Relaxed structures: FePt5

In FePt5, one Fe atom in 6 was replaced by Mn, Ni or Zn. All runs used one cell of 36 atoms, in which the atoms and the lattice relaxed.

Mn substituting for Fe in FePt5 (P-62m), 1 in 6, spin-polarized, relaxed in r2SCAN:
{"group": "P-6m2", "cell": {"a": 8.306, "c": 9.048}, "sites": [["Fe", "1b", 0, 0, 0.5], ["Fe", "1c", "1/3", "2/3", 0], ["Fe", "1d", "1/3", "2/3", 0.5], ["Fe", "1e", "2/3", "1/3", 0], ["Fe", "1f", "2/3", "1/3", 0.5], ["Mn", "1a", 0, 0, 0], ["Pt", "6l", 0.3343, 0.0004, 0], ["Pt", "6m", 0.0006, 0.3341, 0.5], ["Pt", "6n", 0.2225, 0.445, 0.2495], ["Pt", "6n", 0.2227, 0.1114, 0.252], ["Pt", "6n", 0.556, 0.112, 0.2502]]}

Mn substituting for Fe in FePt5 (P-62m), 1 in 6, spin-polarized, relaxed in PBEsol:
{"group": "P-6m2", "cell": {"a": 8.235, "c": 9.0}, "sites": [["Fe", "1b", 0, 0, 0.5], ["Fe", "1c", "1/3", "2/3", 0], ["Fe", "1d", "1/3", "2/3", 0.5], ["Fe", "1e", "2/3", "1/3", 0], ["Fe", "1f", "2/3", "1/3", 0.5], ["Mn", "1a", 0, 0, 0], ["Pt", "6l", 0.3339, 0.0001, 0], ["Pt", "6m", 0.0005, 0.3338, 0.5], ["Pt", "6n", 0.2216, 0.1108, 0.2512], ["Pt", "6n", 0.2228, 0.4457, 0.2496], ["Pt", "6n", 0.5564, 0.1127, 0.2502]]}

Mn substituting for Fe in FePt5 (P-62m), 1 in 6, spin-polarized, relaxed in r2SCAN+rVV10:
{"group": "P-6m2", "cell": {"a": 8.273, "c": 9.015}, "sites": [["Fe", "1b", 0, 0, 0.5], ["Fe", "1c", "1/3", "2/3", 0], ["Fe", "1d", "1/3", "2/3", 0.5], ["Fe", "1e", "2/3", "1/3", 0], ["Fe", "1f", "2/3", "1/3", 0.5], ["Mn", "1a", 0, 0, 0], ["Pt", "6l", 0.3342, 0.0004, 0], ["Pt", "6m", 0.0006, 0.334, 0.5], ["Pt", "6n", 0.2225, 0.4451, 0.2495], ["Pt", "6n", 0.2226, 0.1113, 0.2518], ["Pt", "6n", 0.556, 0.1121, 0.2502]]}

Ni substituting for Fe in FePt5 (P-62m), 1 in 6, spin-polarized, relaxed in r2SCAN:
{"group": "P-6m2", "cell": {"a": 8.277, "c": 9.071}, "sites": [["Fe", "1b", 0, 0, 0.5], ["Fe", "1c", "1/3", "2/3", 0], ["Fe", "1d", "1/3", "2/3", 0.5], ["Fe", "1e", "2/3", "1/3", 0], ["Fe", "1f", "2/3", "1/3", 0.5], ["Ni", "1a", 0, 0, 0], ["Pt", "6l", 0.3336, 0.0002, 0], ["Pt", "6m", 0.0002, 0.3337, 0.5], ["Pt", "6n", 0.2212, 0.1106, 0.2514], ["Pt", "6n", 0.2223, 0.4446, 0.2498], ["Pt", "6n", 0.5561, 0.1122, 0.2501]]}

Ni substituting for Fe in FePt5 (P-62m), 1 in 6, spin-polarized, relaxed in PBEsol:
{"group": "P-6m2", "cell": {"a": 8.217, "c": 9.009}, "sites": [["Fe", "1b", 0, 0, 0.5], ["Fe", "1c", "1/3", "2/3", 0], ["Fe", "1d", "1/3", "2/3", 0.5], ["Fe", "1e", "2/3", "1/3", 0], ["Fe", "1f", "2/3", "1/3", 0.5], ["Ni", "1a", 0, 0, 0], ["Pt", "6l", 0.334, 0.0001, 0], ["Pt", "6m", 0, 0.3334, 0.5], ["Pt", "6n", 0.22, 0.11, 0.2509], ["Pt", "6n", 0.2228, 0.4455, 0.25], ["Pt", "6n", 0.5565, 0.1129, 0.25]]}

Ni substituting for Fe in FePt5 (P-62m), 1 in 6, spin-polarized, relaxed in r2SCAN+rVV10:
{"group": "P-6m2", "cell": {"a": 8.245, "c": 9.036}, "sites": [["Fe", "1b", 0, 0, 0.5], ["Fe", "1c", "1/3", "2/3", 0], ["Fe", "1d", "1/3", "2/3", 0.5], ["Fe", "1e", "2/3", "1/3", 0], ["Fe", "1f", "2/3", "1/3", 0.5], ["Ni", "1a", 0, 0, 0], ["Pt", "6l", 0.3335, 0.0002, 0], ["Pt", "6m", 0.0002, 0.3336, 0.5], ["Pt", "6n", 0.221, 0.1105, 0.2513], ["Pt", "6n", 0.2224, 0.4448, 0.2499], ["Pt", "6n", 0.5561, 0.1123, 0.2501]]}

Zn substituting for Fe in FePt5 (P-62m), 1 in 6, spin-polarized, relaxed in r2SCAN:
{"group": "P-6m2", "cell": {"a": 8.299, "c": 9.051}, "sites": [["Fe", "1b", 0, 0, 0.5], ["Fe", "1c", "1/3", "2/3", 0], ["Fe", "1d", "1/3", "2/3", 0.5], ["Fe", "1e", "2/3", "1/3", 0], ["Fe", "1f", "2/3", "1/3", 0.5], ["Pt", "6l", 0.3345, 0.0003, 0], ["Pt", "6m", 0.0004, 0.3337, 0.5], ["Pt", "6n", 0.2224, 0.1112, 0.2517], ["Pt", "6n", 0.2224, 0.4449, 0.2496], ["Pt", "6n", 0.556, 0.1121, 0.2503], ["Zn", "1a", 0, 0, 0]]}

Zn substituting for Fe in FePt5 (P-62m), 1 in 6, spin-polarized, relaxed in PBEsol:
{"group": "P-6m2", "cell": {"a": 8.238, "c": 8.997}, "sites": [["Fe", "1b", 0, 0, 0.5], ["Fe", "1c", "1/3", "2/3", 0], ["Fe", "1d", "1/3", "2/3", 0.5], ["Fe", "1e", "2/3", "1/3", 0], ["Fe", "1f", "2/3", "1/3", 0.5], ["Pt", "6l", 0.3346, 0.0003, 0], ["Pt", "6m", 0.0004, 0.3338, 0.5], ["Pt", "6n", 0.2218, 0.1109, 0.2519], ["Pt", "6n", 0.2228, 0.4456, 0.2495], ["Pt", "6n", 0.5564, 0.1127, 0.2503], ["Zn", "1a", 0, 0, 0]]}

Zn substituting for Fe in FePt5 (P-62m), 1 in 6, spin-polarized, relaxed in r2SCAN+rVV10:
{"group": "P-6m2", "cell": {"a": 8.266, "c": 9.017}, "sites": [["Fe", "1b", 0, 0, 0.5], ["Fe", "1c", "1/3", "2/3", 0], ["Fe", "1d", "1/3", "2/3", 0.5], ["Fe", "1e", "2/3", "1/3", 0], ["Fe", "1f", "2/3", "1/3", 0.5], ["Pt", "6l", 0.3345, 0.0003, 0], ["Pt", "6m", 0.0004, 0.3337, 0.5], ["Pt", "6n", 0.2222, 0.1111, 0.2516], ["Pt", "6n", 0.2225, 0.445, 0.2496], ["Pt", "6n", 0.5561, 0.1122, 0.2503], ["Zn", "1a", 0, 0, 0]]}
